Magnetic moments of Eu2Mn9Ru3As7 (P-6)

The starting structure is that of La2Cu9Mn3As7 (P-6), with La replaced by Eu, Cu replaced by Mn, and Mn replaced by Ru.

Method
VASP relaxed the atoms and the lattice in PBE+U, with PBE PAW potentials (Mn_pv, As, Ru_pv, Eu), a 520 eV cutoff, Gaussian smearing of 0.1 eV, U = 6 eV on Eu f and 3×3×7 k-points along the computed cell's own vectors. The spins are collinear and spin–orbit coupling is left out, so no moment has an orbital part. An atom's moment is the part within a sphere round it, so the atoms' moments needn't add up to the cell's. In a test, such moments on V to Ni lay typically 0.2 to 0.4 μB from measured ordered moments. In a test, a search of spin orders like the one below ended with antiparallel spins for three in four known antiferromagnets, and with parallel ones for seven in eight ferromagnets.

Computing times, on virtual CPUs of a shared server
Method | k-points | Work | Runs | Total CPU time
PBE+U (VASP) | 3×3×7 | 1 cell of 21 atoms, relaxed | 6 | 19 h
A total includes any relaxation, mostly from another method's geometry, and further runs for band edges, spin states, other properties or references, whose cells and meshes can differ.

The PBE+U formation energy is against the pure elements, each relaxed by the same method, and has no fitted corrections. In a test on known compounds, such values lay typically 0.05 eV per atom from measured enthalpies, and over 0.18 in one case of ten. It doesn't show whether the crystal is stable against other compounds.

Structure
The crystal is hexagonal, P-6 (No. 174), with a = 9.765 Å, c = 3.815 Å. These and the sites are of the conventional cell, and the computed one has 21 atoms.

Element | Site | Position | Spin moment in PBE+U (μB)
Mn | 3j | 0.3775, 0.0990, 0 | 2.30
Mn | 3j | 0.2121, 0.3905, 0 | 1.81
Mn | 3k | 0.2863, 0.2419, 1/2 | 2.02
As | 3j | 0.6162, 0.0740, 0 | −0.07
As | 3k | 0.0399, 0.2502, 1/2 | −0.08
As | 1c | 1/3, 2/3, 0 | −0.08
Ru | 3k | 0.0958, 0.5290, 1/2 | −0.12
Eu | 1a | 0, 0, 0 | −6.68
Eu | 1f | 2/3, 1/3, 1/2 | −6.69

Results
Property | Method and value
Net spin moment of the 21-atom cell | PBE+U gives 3.60 μB
Formation energy | PBE+U gives −0.266 eV/atom
Volume | PBE+U gives 15.00 Å³ per atom

In PBE+U the state given has antiparallel spins that don't cancel, and no gap or one of under 0.1 eV. Its spins started with sizes of 4 μB on Mn and 7 μB on Eu. The crystal was first relaxed from a start with the spin of Eu opposed to those of the 3d metals, and two other patterns of signs were then tried at that geometry. The first state is the one given. The nearest other had parallel spins, with a net moment of 31.23 μB for this cell, and lay 22 meV per atom of Eu or Mn above it. An order that wasn't tried may lie lower. The relaxation kept the symmetry of the atoms and their starting spins. Any distortions of under 0.02 Å were then averaged out.